Relaxed structures: NaC

The amount of Sr in NaC was varied, by putting it in place of one Na atom in cells of 32 and 16 atoms. In each cell the atoms and the lattice relaxed.

NaC (I41/acd), relaxed in MS2 (GPAW):
{"group": "I4_1/acd", "origin": 2, "cell": {"a": 6.71, "c": 12.498}, "sites": [["C", "16f", 0.0662, 0.1838, 0.625], ["Na", "16e", 0.1865, 0, 0.25]]}

Sr substituting for Na in NaC (I41/acd), 6.25% Sr, relaxed in PBEsol (VASP):
32
Lattice="-3.3725 3.3033 -6.303 3.3681 -3.4204 -6.3638 -6.7335 -6.7166 -0.0654" pbc="T T T"
Na -1.674 -2.193 -11.095
Na -5.035 -4.692 -11.014
C -6.281 -6.369 -9.552
C -2.898 -3.888 -9.537
C -3.789 -2.991 -9.514
C -0.452 -0.538 -9.502
Na -7.974 -5.232 -7.957
Na -4.636 -5.087 -7.994
Na -1.215 -4.978 -7.961
Na 1.161 -1.763 -7.925
Na -5.344 -1.741 -7.93
Na -2.119 -1.748 -7.914
C -6.308 -3.845 -6.453
C -3.832 -7.208 -6.428
C -2.909 -6.335 -6.418
C 0.459 -3.835 -6.361
C -0.458 -2.964 -6.309
C -7.187 -2.942 -6.315
C -3.798 -0.504 -6.324
C -2.912 0.398 -6.3
Na -5.072 -5.513 -4.963
Na -8.466 -4.654 -4.799
Na -1.682 -4.678 -4.797
Na 1.674 -2.159 -4.756
Na -5.081 -2.119 -4.782
Na -1.712 -1.331 -4.743
C -3.811 -3.877 -3.341
C 0.443 -0.488 -3.174
C -0.473 0.391 -3.169
C -2.946 -2.982 -3.099
Sr -5.46 -5.039 -1.663
Na -1.283 -1.716 -1.56

Sr substituting for Na in NaC (I41/acd), 12.5% Sr, relaxed in PBEsol (VASP):
16
Lattice="6.7774 0 0 0 6.7182 0.0993 3.3887 -3.2667 6.34" pbc="T T T"
C 2.926 0.464 0.087
Na 5.083 4.644 1.534
Na 5.047 1.296 1.618
Na 1.659 5.469 1.676
Na 1.695 2.12 1.76
C 6.315 -0.418 3.108
C 3.862 2.967 3.247
C 7.228 0.452 3.269
C 2.929 3.833 3.262
Sr 4.653 -1.61 4.767
Na 8.061 -1.61 4.767
Na 5.585 1.749 4.817
Na 8.878 1.749 4.817
C 9.706 -0.335 6.372
C 3.862 0.531 6.387
C 7.228 3.046 6.365

Sr substituting for Na in NaC (I41/acd), 12.5% Sr, relaxed in MS2 (GPAW):
16
Lattice="6.7849 0 0 0 6.7239 0.1106 3.3924 -3.259 6.348" pbc="T T T"
C 2.94 0.461 0.108
Na 5.091 4.658 1.543
Na 5.047 1.308 1.624
Na 1.655 5.467 1.688
Na 1.699 2.117 1.77
C 6.333 -0.409 3.094
C 7.233 0.457 3.286
C 3.86 2.974 3.257
C 2.931 3.834 3.271
Sr 4.666 -1.604 4.775
Na 8.078 -1.604 4.775
Na 5.589 1.758 4.83
Na 8.88 1.758 4.83
C 9.716 -0.317 6.389
C 3.86 0.542 6.403
C 7.233 3.06 6.374
